Relaxed structures: In2GaAlSb4

One point defect at a time was put into In2GaAlSb4: Sb-on-Ga antisite; Ga-on-Sb antisite (next to 2 Ga and 2 In). The perfect cell has 32 atoms. Its lattice was held, and the atoms relaxed.

A neutral Sb-on-Ga antisite in In2GaAlSb4 (P-4m2), 32-atom cell, relaxed in PBE (VASP):
{"group": "I-4m2", "cell": {"a": 9.09, "c": 25.736}, "sites": [["Al", "2a", 0, 0, 0], ["Al", "2b", 0, 0, 0.5], ["Al", "4f", 0, 0.5, 0.5022], ["Ga", "2c", 0, 0.5, 0.25], ["Ga", "4e", 0, 0, 0.2538], ["In", "16j", 0.2464, 0.2532, 0.3764], ["Sb", "2d", 0, 0.5, 0.75], ["Sb", "8i", 0, 0.2273, 0.8117], ["Sb", "8i", 0, 0.2489, 0.5589], ["Sb", "8i", 0, 0.2525, 0.056], ["Sb", "8i", 0, 0.2528, 0.3088]]}

A neutral Sb-on-Ga antisite in In2GaAlSb4 (P-4m2), 32-atom cell, relaxed in PBEsol (SIESTA):
{"group": "I-4m2", "cell": {"a": 8.979, "c": 25.372}, "sites": [["Al", "2c", 0, 0.5, 0.25], ["Al", "2d", 0, 0.5, 0.75], ["Al", "4e", 0, 0, 0.2476], ["Ga", "2b", 0, 0, 0.5], ["Ga", "4f", 0, 0.5, 0.5046], ["In", "16j", 0.2465, 0.2468, 0.3737], ["Sb", "2a", 0, 0, 0], ["Sb", "8i", 0, 0.2465, 0.5589], ["Sb", "8i", 0, 0.2474, 0.3061], ["Sb", "8i", 0, 0.2512, 0.8092], ["Sb", "8i", 0, 0.2745, 0.0616]]}

A neutral Ga-on-Sb antisite (next to 2 Ga and 2 In) in In2GaAlSb4 (P-4m2), 32-atom cell, relaxed in PBE (VASP):
32
Lattice="0 9.0903 0 -9.0903 0 0 4.5451 4.5451 12.8678" pbc="T T T"
Al -4.526 9.09 0.012
Al -0.02 9.09 0.012
Sb -4.551 2.276 1.501
Sb 0.006 2.276 1.501
Sb -4.551 6.814 1.501
Sb 0.006 6.814 1.501
In -2.273 2.256 3.228
In -2.273 6.835 3.228
In -6.818 2.081 3.251
In -6.818 7.01 3.251
Sb -6.818 4.545 4.883
Sb -2.273 4.545 4.926
Sb -2.273 9.09 4.958
Ga -6.818 9.09 5.052
Ga -4.56 4.545 6.421
Ga 0.015 4.545 6.421
Ga -4.647 9.09 6.389
Ga 0.102 9.09 6.389
Sb -4.532 6.825 7.916
Sb -0.013 6.825 7.916
Sb -4.532 11.355 7.916
Sb -0.013 11.355 7.916
In 2.273 6.808 9.63
In 2.273 11.373 9.63
In -2.273 6.798 9.668
In -2.273 11.383 9.668
Sb 2.273 9.09 11.347
Sb -2.273 4.545 11.409
Sb 2.273 4.545 11.358
Sb -2.273 9.09 11.363
Al 0.004 9.09 12.861
Al 4.541 9.09 12.861

A neutral Ga-on-Sb antisite (next to 2 Ga and 2 In) in In2GaAlSb4 (P-4m2), 32-atom cell, relaxed in PBEsol (SIESTA):
32
Lattice="0 8.9789 0 -8.9789 0 0 4.4894 4.4894 12.686" pbc="T T T"
Al -4.468 8.979 0.014
Al -0.022 8.979 0.014
Sb -4.5 2.248 1.489
Sb 0.011 2.248 1.489
Sb -4.5 6.731 1.489
Sb 0.011 6.731 1.489
In -6.734 2.039 3.221
In -2.245 2.229 3.185
In -2.245 6.749 3.185
In -6.734 6.94 3.221
Sb -6.734 4.489 4.803
Sb -2.245 4.489 4.862
Sb -2.245 8.979 4.892
Ga -6.734 8.979 4.992
Ga -4.51 4.489 6.328
Ga 0.02 4.489 6.328
Ga -4.593 8.979 6.289
Ga 0.104 8.979 6.289
Sb -4.477 6.744 7.798
Sb -0.013 6.744 7.798
Sb -4.477 11.214 7.798
Sb -0.013 11.214 7.798
In -2.245 6.713 9.525
In 2.245 6.727 9.488
In -2.245 11.245 9.525
In 2.245 11.231 9.488
Sb -2.245 4.489 11.246
Sb 2.245 4.489 11.189
Sb -2.245 8.979 11.194
Sb 2.245 8.979 11.184
Al 0.001 8.979 12.683
Al 4.489 8.979 12.683
